Relaxed structures: HfTi3O8

One point defect at a time was put into HfTi3O8: O vacancy (site 1 of 8); O vacancy (site 5 of 8). The perfect cell has 36 atoms. Its lattice was held, and the atoms relaxed.

A neutral O vacancy (site 1 of 8) in HfTi3O8 (Cm), 36-atom cell, spin-polarized, relaxed in r2SCAN:
35
Lattice="2.7846 0 -7.1247 -5.2761 -5.7659 -0.0323 -5.2761 5.7659 -0.0323" pbc="T T T"
Ti -2.368 -2.133 -7.133
Ti 2.715 0 -7.116
Ti -2.368 2.133 -7.133
O -5.95 0 -6.463
O -0.497 -2.037 -6.401
O -0.497 2.037 -6.401
O -2.732 -1.839 -5.27
O -8.116 0 -5.331
O -2.732 1.839 -5.27
Ti -6.254 0 -4.57
Ti -0.945 -1.952 -4.483
Ti -0.945 1.952 -4.483
O -5.917 -1.902 -4.376
O -0.649 0 -4.376
O -5.917 1.902 -4.376
O -4.417 0 -3.867
O -4.41 -3.817 -3.771
O -4.41 3.817 -3.771
Hf -3.918 -1.897 -3.575
Hf 1.302 0 -3.595
Hf -3.918 1.897 -3.575
O -7.311 0 -2.895
O -1.959 -1.997 -2.796
O -1.959 1.997 -2.796
O -4.154 -1.763 -1.556
O -9.514 0 -1.649
O -4.154 1.763 -1.556
Ti -7.708 0 -0.989
Ti -2.212 -1.864 -0.866
Ti -2.212 1.864 -0.866
O -1.964 0 -0.779
O -6.853 -1.598 -0.657
O -6.853 1.598 -0.657
O -5.589 -3.853 -0.225
O -5.589 3.853 -0.225

A neutral O vacancy (site 5 of 8) in HfTi3O8 (Cm), 36-atom cell, relaxed in r2SCAN:
35
Lattice="2.7846 0 -7.1247 -5.2761 -5.7659 -0.0323 -5.2761 5.7659 -0.0323" pbc="T T T"
Ti -7.763 0 -7.178
O -0.561 -1.98 -6.403
O -5.853 0 -6.444
O -0.561 1.98 -6.403
O -2.746 -1.843 -5.251
O -8.093 0 -5.316
O -2.746 1.843 -5.251
Ti -6.237 0 -4.551
Ti -0.894 -1.946 -4.529
Ti -0.894 1.946 -4.529
O -5.859 -1.866 -4.365
O -0.597 0 -4.374
O -5.859 1.866 -4.365
O -4.383 -3.798 -3.777
O -4.383 3.798 -3.777
Hf -3.922 -1.847 -3.586
Hf -3.922 1.847 -3.586
Hf 1.342 0 -3.548
O -1.951 -1.908 -2.811
O -7.246 0 -2.844
O -1.951 1.908 -2.811
O -4.139 -1.806 -1.572
O -9.428 0 -1.6
O -4.139 1.806 -1.572
Ti -2.211 -1.922 -0.896
Ti -7.524 0 -0.914
Ti -2.211 1.922 -0.896
O -7.113 -1.922 -0.777
O -7.113 1.922 -0.777
O -1.837 0 -0.715
O -5.659 -3.828 -0.195
O -5.691 0 -0.174
O -5.659 3.828 -0.195
Ti -5.268 -1.903 -0.035
Ti -5.268 1.903 -0.035

A neutral O vacancy (site 5 of 8) in HfTi3O8 (Cm), 36-atom cell, relaxed in PBEsol:
35
Lattice="2.7778 0 -7.11 -5.261 -5.7514 -0.0314 -5.261 5.7514 -0.0314" pbc="T T T"
Ti -7.743 0 -7.17
O -0.558 -1.982 -6.39
O -5.836 0 -6.432
O -0.558 1.982 -6.39
O -8.068 0 -5.3
O -2.739 -1.822 -5.24
O -2.739 1.822 -5.24
Ti -6.242 0 -4.556
Ti -0.89 -1.947 -4.514
Ti -0.89 1.947 -4.514
O -5.843 -1.85 -4.355
O -0.599 0 -4.362
O -5.843 1.85 -4.355
O -4.363 -3.785 -3.769
O -4.363 3.785 -3.769
Hf -3.904 -1.846 -3.576
Hf -3.904 1.846 -3.576
Hf 1.332 0 -3.538
O -1.94 -1.911 -2.806
O -7.225 0 -2.837
O -1.94 1.911 -2.806
O -4.124 -1.785 -1.569
O -9.404 0 -1.596
O -4.124 1.785 -1.569
Ti -2.207 -1.92 -0.888
Ti -7.497 0 -0.915
Ti -2.207 1.92 -0.888
O -7.094 -1.917 -0.777
O -7.094 1.917 -0.777
O -1.833 0 -0.716
O -5.64 -3.818 -0.188
O -5.674 0 -0.174
O -5.64 3.818 -0.188
Ti -5.254 -1.897 -0.032
Ti -5.254 1.897 -0.032
